Computed properties of Cd4Co (Ibam)

This crystal was built from Mg4Co (Ibam) by replacing Mg by Cd.

The geometry is from PBEsol (our DFT code, 420 eV cutoff) under symmetry constraints. Single-point runs followed with the hybrid HSE06 (our DFT code). Values from the machine-learned potential PET-OMat-S follow a separate relaxation.

Computing times, on virtual CPUs of a shared AMD EPYC server
Method | k-points | One run
PBEsol (our DFT code) | 6×6×6 | 1.8 min on 1 CPU
r2SCAN (VASP) | 6×6×6 | not given
HSE06 (our DFT code) | 6×6×6 | 99 s on 16 CPUs
HSE12 (our DFT code) | 6×6×6 | 1.8 min on 16 CPUs
PET-OMat-S | n/a | under 1 s on 1 CPU
PBEsol+DMFT (w2dynamics) | 8×8×8 | not given
One run is the wall time to compute the 10-atom cell from scratch, at fixed geometry with those k-points, plus any analysis of its bands, orbitals and charges, which differs between methods. DMFT's k-points and times are for primitive cells, which can have fewer atoms, and one run covers its bands and all the iterations of its loop.

The cell's proportions changed by 26% as it relaxed. A machine-learned potential finds that this structure, once disturbed, distorts and gains at least 15 meV per atom. PBEsol: This metal's shear constants change too much with the k-mesh or smearing to give. HSE06 tends to make a metal's bands too wide and its moments too large, so a GGA is often nearer to measurement. The density of states is a broadened average over interpolated bands, and can be 20% or more from the value at the Fermi level itself. Bulk Cd4Co was computed with parallel spins. At its relaxed geometry under PBEsol, the lower of two antiparallel starts ends within 15 meV per magnetic atom, so the true order is left open.

Formation energy (eV/atom): PBEsol gives 0.157, PET-OMat-S gives 0.139
Spin moment per atom (μB): PBEsol gives 0.21, HSE06 gives 0.29
Volume per atom (Å³): PBEsol gives 19.05, PET-OMat-S gives 20.87
Density of states at E_F (states/eV per atom): PBEsol gives 0.54, HSE06 gives 0.38

It has no band gap in PBEsol, and the states at the Fermi level are mainly Co d and Cd p. It has none in HSE06 or HSE12 either. r2SCAN-L in the program VASP has no result, as it failed a test of convergence. Dynamical mean-field theory (PBEsol+DMFT in w2dynamics; U = 7.3 eV and J = 0.88 eV on Co d) describes the paramagnet at 600 K. Such results depend on U and J. The paramagnet is a Fermi liquid. It has a mass enhancement of 2.1 and unscreened d moments of up to 0.7 μB.

At 0 K, PET-OMat-S finds it unstable against strain. In PBEsol it is unstable against its elements.

The crystal is orthorhombic (Ibam). Its primitive cell in extended XYZ format, in Å:
10
Lattice="0 0 4.5993 6.803 0 0 -3.4015 6.0892 2.2997" pbc="T T T"
Cd 0.978 2.264 2.3
Cd 2.424 3.826 4.599
Cd 4.379 3.826 2.3
Cd -0.978 2.264 4.599
Cd 1.114 5.138 2.3
Cd 2.287 0.951 4.599
Cd 4.516 0.951 2.3
Cd -1.114 5.138 4.599
Co 0 0 3.45
Co 0 0 1.15